Cd3PbSn2Se4Te2 (C2)

This crystal was modelled from Pb2SnSe2Te (Immm; itself made from PbSe by substitution) by replacing 75% of the Pb by Cd in an ordered pattern.

We optimised the atoms and lattice with plane-wave r2SCAN, keeping the symmetry. For comparison we relaxed it with the hybrid HSE06 and PBEsol.

Computing times, on virtual CPUs of a shared AMD EPYC server
Method | k-points | One run
r2SCAN | 5×5×5 | 2.4 min on 2 CPUs
PBEsol | 5×5×5 | 2.8 min on 1 CPU
r2SCAN+SOC | 5×5×5 | 2 min on 6 CPUs
HSE06 | 5×5×5 | 78 s on 12 CPUs
HSE12s | 5×5×5 | 87 s on 12 CPUs
One run is the wall time to compute the 12-atom cell from scratch, at fixed geometry with those k-points, plus any analysis of its bands, orbitals and charges, which differs between methods.

A machine-learned potential finds that this structure, once disturbed, distorts and gains at least 13 meV per atom. Spin-orbit coupling is left out of the properties listed below, though the crystal holds Pb and Te.

The crystal is monoclinic (C2). Its primitive cell in extended XYZ format, in Å:
12
Lattice="4.2215 6.1513 0 4.207 -6.141 0 -2.1108 -3.0756 -6.3167" pbc="T T T"
Se 4.235 -2.989 -4.086
Se -0.028 -3.152 -4.086
Se 6.23 -0.044 -2.075
Se 2.198 0.054 -2.075
Sn 0 0 -0.034
Sn 4.214 0.005 -0.022
Te 4.112 -3.068 -0.08
Te 4.316 3.079 -0.08
Pb 0 0 -4.117
Cd 4.214 0.005 -4.093
Cd 2.103 -3.071 -2.305
Cd 2.111 3.076 -2.214

Band gap (eV): r2SCAN gives 0.15, HSE06 gives 0.38, PBEsol gives 0.00
Formation energy (eV/atom): r2SCAN gives −0.486, HSE06 gives −0.458, PBEsol gives −0.394
Volume per atom (Å³): r2SCAN gives 27.27, HSE06 gives 27.24, PBEsol gives 26.24
Harmonic-mean electron mass (m_e): HSE06 gives 0.211

At 0 K, r2SCAN finds it unstable, with imaginary vibration at the zone centre (down to 47i cm⁻¹).